Ni5Cu (Cm)

This crystal was modelled from Co5Cu (Cm; itself made from Co by substitution) by replacing Co by Ni.

How was it computed?
VASP relaxed the cell in PBE, with PBE PAW potentials (Ni, Cu), a 500 eV cutoff, Gaussian smearing of 0.1 eV. A copy was also relaxed with the machine-learned potential MACE-MPA-0.

Computing times, on virtual CPUs of a shared server
Method | k-points | One run
PBE (VASP) | 14×14×6 | 4.4 min on 8 CPUs
MACE-MPA-0 | n/a | under 1 s on 1 CPU
One run is the wall time to compute the 6-atom cell from scratch, at fixed geometry with those k-points, plus any analysis of its bands, orbitals and charges, which differs between methods.

Bulk Ni5Cu was computed with parallel spins. At its relaxed geometry under PBE, one antiparallel start ends about 40 meV per magnetic atom higher, and no other order was tried.

Where are the atoms?
The crystal is monoclinic (Cm). Its primitive cell in JSON:
{"lattice_angstrom": [[0.0, -2.4938, 0.0], [-4.635, 1.2469, 0.0193], [1.5881, 0.0, -5.7567]], "species": ["Ni", "Ni", "Ni", "Ni", "Ni", "Cu"], "fractional": [[0.0298, 0.0596, 0.3052], [0.6924, 0.3849, 0.6416], [0.9729, 0.9459, 0.697], [0.3614, 0.7228, 0.9703], [0.6373, 0.2746, 0.0251], [0.3061, 0.6123, 0.3609]]}

What does the calculation predict?
Formation energy (eV/atom): PBE gives 0.041, MACE-MPA-0 gives 0.033
Spin moment per atom (μB): PBE gives 0.46
Volume per atom (Å³): PBE gives 11.08, MACE-MPA-0 gives 11.05
Bulk modulus (GPa): MACE-MPA-0 gives 180

It has no band gap in PBE, and the states at the Fermi level are mainly Ni d.

What is known of its stability?
At 0 K, MACE-MPA-0 finds no imaginary vibration in a supercell of 48 atoms. In PBE it is unstable against its elements.